Magnetic moments of V3Ir5C2 (P4/mbm)

The starting structure is that of Ta3Ru5B2 (P4/mbm), with Ta replaced by V, Ru replaced by Ir, and B replaced by C.

Method
VASP relaxed the atoms and the lattice in PBE, with PBE PAW potentials (C, V_pv, Ir), a 520 eV cutoff, Gaussian smearing of 0.1 eV and 3×3×10 k-points along the computed cell's own vectors. The spins are collinear and spin–orbit coupling is left out, so no moment has an orbital part. An atom's moment is the part within a sphere round it, so the atoms' moments needn't add up to the cell's.

Computing times, on virtual CPUs of a shared Intel Xeon server
Method | k-points | Work | Runs | Total CPU time
PBE (VASP) | 3×3×10 | 1 cell of 20 atoms, relaxed | 6 | 3.2 h
A total includes any relaxation, mostly from another method's geometry, and further runs for band edges, spin states, other properties or references, whose cells and meshes can differ.

A machine-learned potential finds that the relaxed structure, once disturbed, distorts and gains about 199 meV per atom or more. The PBE formation energy is against the pure elements, each relaxed by the same method, and has no fitted corrections. In a test on known compounds, such values lay typically 0.05 eV per atom from measured enthalpies, and over 0.18 in one case of ten.

Structure
The crystal is tetragonal, P4/mbm (No. 127), with a = 9.591 Å, c = 2.767 Å. These and the sites are of the conventional cell, and the computed one has 20 atoms.

Element | Site | Position | Spin moment in PBE (μB)
C | 4g | 0.3754, 0.1246, 0 | 0.00
V | 4g | 0.2284, 0.2716, 0 | 0.00
V | 2a | 0, 0, 0 | 0.00
Ir | 8j | 0.2187, 0.0084, 1/2 | 0.00
Ir | 2c | 0, 1/2, 1/2 | 0.00

Results
Net spin moment of the 20-atom cell: PBE gives 0.00 μB
Formation energy: PBE gives 0.136 eV/atom
Volume: PBE gives 12.73 Å³ per atom

In PBE the state given has no atom with a moment of 0.1 μB or more, and no gap or one of under 0.1 eV. Its spins started with sizes of 2.5 μB on V. The crystal was first relaxed from a start with parallel spins, and two other patterns of signs were then tried at that geometry. Both ended with much the same moments as the first. An order that wasn't tried may lie lower. The relaxation kept the symmetry of the atoms and their starting spins. Any distortions of under 0.02 Å were then averaged out.

As the formation energy is positive, the crystal is unstable against its elements in this method.